Crystal record: Pb2SiO4 (Pnma)

Pb2SiO4 was built from Ba2SiO4 (Pnma) by replacing Ba by Pb.

We optimised the atoms and lattice with plane-wave r2SCAN in VASP, keeping the symmetry. We then ran the hybrid HSE06 (VASP) on the result. For comparison we relaxed it with PBEsol (Quantum ESPRESSO) and the machine-learned potential MACE-MPA-0.

Computing times, on virtual CPUs of a shared Intel Xeon server
Method | k-points | One run
r2SCAN (VASP) | 3×4×2 | not given
r2SCAN (GPAW) | 3×4×2 | 35 min on 8 CPUs
PBEsol (Quantum ESPRESSO) | 3×4×2 | not given
mBJ (VASP) | 3×4×2 | not given
SCAN+rVV10 (VASP) | 3×4×2 | not given
HSE06 (VASP) | 2×2×1 | not given
MACE-MPA-0 | n/a | under 1 s on 1 CPU
One run is the wall time to compute the 28-atom cell from scratch, at fixed geometry with those k-points, plus any analysis of its bands, orbitals and charges, which differs between methods.

Spin-orbit coupling is left out of the properties listed below, though the crystal holds Pb.

{"space_group": "Pnma (No. 62)", "abc_angstrom": [7.456, 5.522, 10.466], "angles": [90, 90, 90], "sites": [["O", "4c", 0.2429, 0.25, 0.5783], ["O", "4c", 0.0121, 0.25, 0.0993], ["O", "8d", 0.2088, 0.0004, 0.3683], ["Si", "4c", 0.2966, 0.25, 0.4251], ["Pb", "4c", 0.0243, 0.75, 0.2257], ["Pb", "4c", 0.3093, 0.25, 0.0578]]}

Si has 4 O at 1.63 to 1.65 Å; Pb has 3 O at 2.26 to 2.46 Å.

Property | Method and value
Band gap (eV) | r2SCAN gives 3.63, HSE06 gives 4.34, PBEsol gives 3.07
Formation energy (eV/atom) | r2SCAN gives −2.065, PBEsol gives −1.913, MACE-MPA-0 gives −2.010
Volume per atom (Å³) | r2SCAN gives 15.39, PBEsol gives 15.02, MACE-MPA-0 gives 16.34
Harmonic-mean electron mass (m_e) | r2SCAN gives 0.979
Harmonic-mean hole mass (m_e) | r2SCAN gives 1.59

In r2SCAN the gap is indirect; the valence edge is mainly O p and Pb s; the conduction edge is mainly Pb p.

At 0 K, MACE-MPA-0 finds it unstable, with imaginary vibration at the zone centre (down to 55i cm⁻¹).